Computed properties of YAl3O6 (R-3)

This crystal was built from GaAl3O6 (R-3; itself made from Al2O3 by substitution) by replacing Ga by Y.

Method
We optimised the atoms and lattice with plane-wave PBEsol in VASP, keeping the symmetry. We then ran the hybrid HSE03 (VASP) on the result. For comparison we relaxed it with the machine-learned potential MACE-MPA-0+D3(BJ).

Structure
The crystal is trigonal (R-3). Its primitive cell in JSON:
{"lattice_angstrom": [[-5.3115, -1.408, 2.4388], [-5.3115, 2.816, 0.0], [-5.3115, -1.408, -2.4388]], "species": ["O", "O", "O", "O", "O", "O", "Al", "Al", "Al", "Y"], "fractional": [[0.7213, 0.3905, 0.0784], [0.6095, 0.9216, 0.2787], [0.9216, 0.2787, 0.6095], [0.0784, 0.7213, 0.3905], [0.3905, 0.0784, 0.7213], [0.2787, 0.6095, 0.9216], [0.0, 0.0, 0.0], [0.6812, 0.6812, 0.6812], [0.3188, 0.3188, 0.3188], [0.5, 0.5, 0.5]]}

Stability
At 0 K, PBEsol finds no imaginary vibration at the zone centre.

Properties
Band gap (eV): PBEsol gives 4.99, HSE03 gives 6.48
Formation energy (eV/atom): PBEsol gives −3.247, MACE-MPA-0+D3(BJ) gives −3.333
Volume per atom (Å³): PBEsol gives 10.94, MACE-MPA-0+D3(BJ) gives 11.06
Mean static permittivity: PBEsol gives 11.3
Bulk modulus (GPa): PBEsol gives 170, MACE-MPA-0+D3(BJ) gives 172

In PBEsol the gap is direct; the valence edge is mainly O p.

Computing times, on virtual CPUs of a shared server
Method | k-points | One run
PBEsol (VASP) | 6×6×6 | 2 min on 1 CPU
r2SCAN+rVV10 (VASP) | 6×6×6 | 5.4 min on 2 CPUs
HSE03 (VASP) | 3×3×3 | 6.6 min on 2 CPUs
MACE-MPA-0+D3(BJ) | n/a | under 1 s on 1 CPU
One run is the wall time to compute the 10-atom cell from scratch, at fixed geometry with those k-points, plus any analysis of its bands, orbitals and charges, which differs between methods.